Crystal record: NaMnCu2F7 (C2/c)

The starting structure is that of NaCu3F7 (C2/c), with the Cu on one of its sites replaced by Mn.

Method
VASP relaxed the atoms and the lattice in PBE+U, with PBE PAW potentials (F, Na_pv, Mn_pv, Cu), a 520 eV cutoff, Gaussian smearing of 0.05 eV, U = 3.9 eV on Mn d and 4×4×4 k-points along the computed cell's own vectors. r2SCAN was run once at that geometry, with no U, from the same starting spins. The spins are collinear and spin–orbit coupling is left out, so no moment has an orbital part. An atom's moment is the part within a sphere round it, so the atoms' moments needn't add up to the cell's. In a test, such moments on V to Ni lay typically 0.2 to 0.4 μB from measured ordered moments. In a test, a search of spin orders like the one below ended with antiparallel spins for three in four known antiferromagnets, and with parallel ones for seven in eight ferromagnets.

Computing times, on virtual CPUs of a shared server
Method | k-points | Work | Runs | Total CPU time
PBE+U (VASP) | 4×4×4 | 1 cell of 22 atoms, relaxed | 9 | 9 h
r2SCAN (VASP) | 4×4×4 | 1 cell of 22 atoms, fixed geometry | 1 | 2.7 h
A total includes any relaxation, mostly from another method's geometry, and further runs for band edges, spin states, other properties or references, whose cells and meshes can differ.

A machine-learned potential finds that the relaxed structure, once disturbed, distorts and gains about 31 meV per atom or more. The PBE+U formation energy is against the pure elements, each relaxed by the same method but with no U on Mn. It includes the fitted corrections of Wang et al. (2021) that the Materials Project uses: −0.462 eV for each F and −1.668 eV for each Mn. In a test on known compounds, such values lay typically 0.05 eV per atom from measured enthalpies, and over 0.18 in one case of ten. It doesn't show whether the crystal is stable against other compounds.

Results
Property | Method and value
Net spin moment of the 22-atom cell | PBE+U gives 0.00 μB, r2SCAN gives 0.00 μB
Formation energy | PBE+U gives −2.329 eV/atom
Volume | PBE+U gives 13.05 Å³ per atom

In PBE+U the state given has antiparallel spins that cancel, and a gap at the computed k-points. Its spins started with sizes of 5 μB on Mn and 1 μB on Cu. The crystal was first relaxed from a start with parallel spins, and two other patterns of signs were then tried at that geometry. The lower lay 36 meV per atom of Cu or Mn below the first state, so it was relaxed in its turn and is the one given. The first had parallel spins, with a net moment of 14.00 μB for this cell. An order that wasn't tried may lie lower. The relaxation kept the symmetry of the atoms and their starting spins. Any distortions of under 0.02 Å were then averaged out.

Structure
The crystal is monoclinic (C2/c). Its 22-atom cell in JSON:
{"lattice_angstrom": [[6.2786, -3.8426, -0.0555], [6.2786, 3.8426, -0.0555], [-3.7257, 0.0, 5.9837]], "species": ["F", "F", "F", "F", "F", "F", "F", "F", "F", "F", "F", "F", "F", "F", "Na", "Na", "Mn", "Mn", "Cu", "Cu", "Cu", "Cu"], "fractional": [[0.9028, 0.0972, 0.25], [0.0972, 0.9028, 0.75], [0.3805, 0.3225, 0.1064], [0.6775, 0.6195, 0.3936], [0.6195, 0.6775, 0.8936], [0.3225, 0.3805, 0.6064], [0.3554, 0.9615, 0.1841], [0.0385, 0.6446, 0.3159], [0.0732, 0.6965, 0.9514], [0.3035, 0.9268, 0.5486], [0.9268, 0.3035, 0.0486], [0.6965, 0.0732, 0.4514], [0.9615, 0.3554, 0.6841], [0.6446, 0.0385, 0.8159], [0.5, 0.5, 0.0], [0.5, 0.5, 0.5], [0.0, 0.5, 0.5], [0.5, 0.0, 0.0], [0.5, 0.0, 0.5], [0.0, 0.5, 0.0], [0.0, 0.0, 0.5], [0.0, 0.0, 0.0]]}

Spin moments in μB, in the same order of atoms:
PBE+U: 0.00 0.00 −0.02 0.02 −0.02 0.02 0.04 −0.04 0.01 −0.01 0.01 −0.01 −0.04 0.04 0.00 0.00 4.65 −4.65 0.62 −0.62 −0.62 0.62
r2SCAN: 0.00 0.00 −0.03 0.03 −0.03 0.03 0.03 −0.03 0.01 −0.01 0.01 −0.01 −0.03 0.03 0.00 0.00 4.58 −4.58 0.72 −0.72 −0.74 0.74